Crystal record: Ti2RuNiBi2 (I-42d)

This crystal was built from Ti2RuNiSb2 (I-42d) by replacing Sb by Bi.

The geometry is from HSE06 (VASP, 450 eV cutoff) under symmetry constraints. Single-point runs followed with the hybrid HSE12s (VASP). Values from r2SCAN (VASP) and the machine-learned potential MACE-MPA-0 follow a separate relaxation.

Computing times, on virtual CPUs of a shared Intel Xeon server
Method | k-points | One run
HSE06 (VASP) | 3×3×3 | not given
r2SCAN (VASP) | 6×6×6 | not given
HSE12s (VASP) | 3×3×3 | not given
MACE-MPA-0 | n/a | under 1 s on 1 CPU
PBEsol+DMFT (w2dynamics) | 6×6×6 | 13 min on 8 CPUs
One run is the wall time to compute the 12-atom cell from scratch, at fixed geometry with those k-points, plus any analysis of its bands, orbitals and charges, which differs between methods. Semilocal runs correct the energies, forces and stresses of HSE06 (VASP) for a coarse k-mesh, and a single run's time leaves them out. DMFT's k-points and times are for primitive cells, which can have fewer atoms, and one run covers its bands and all the iterations of its loop.

The properties listed below are for a state with no moment on Ni. Spin-orbit coupling is left out of the properties listed below, though the crystal holds Bi. HSE12s is a refit of the screened hybrid HSE06, with more exact exchange of half the range. The HSE06 k-mesh is coarse, which can put its gap about 0.05 eV off.

The crystal is tetragonal, I-42d (No. 122), with a = 6.117 Å, c = 12.193 Å. Its sites are Ti 8d (1/4, 0.237, 0.3750); Ni 4a (0, 0, 0); Ru 4b (0, 0, 1/2); Bi 8d (0.233, 1/4, 0.1250).

Band gap (eV): HSE06 gives 0.67, r2SCAN gives 0.41, HSE12s gives 0.47
Formation energy (eV/atom): HSE06 gives −0.443, r2SCAN gives −0.355, MACE-MPA-0 gives −0.246
Volume per atom (Å³): HSE06 gives 19.01, r2SCAN gives 19.37, MACE-MPA-0 gives 19.68
Bulk modulus (GPa): MACE-MPA-0 gives 120
Harmonic-mean electron mass (m_e): r2SCAN gives 0.917
Harmonic-mean hole mass (m_e): r2SCAN gives 0.65

In HSE06 the gap is indirect; the valence edge is mainly Ti d; the conduction edge is mainly Ti d and Ni d. PBEsol in the program GPAW has no result, as it didn't converge within the allowed steps. LDA in the program GPAW has no result, as it didn't converge within the allowed steps. Dynamical mean-field theory (PBEsol+DMFT in w2dynamics; U = 8.5 eV and J = 0.93 eV on Ni d; U = 4.7 eV and J = 0.62 eV on Ru d; U = 3.7 eV and J = 0.57 eV on Ti d) describes the paramagnet at 600 K. Such results depend on U and J, and a gap is typically 0.6 eV off. The paramagnet is an insulator, whose states are 76% Ti and Ni and Ru d just below the gap and 91% just above. It has a gap of about 0.3 eV and no large unscreened d moment.

At 0 K, MACE-MPA-0 finds no imaginary vibration at the zone centre.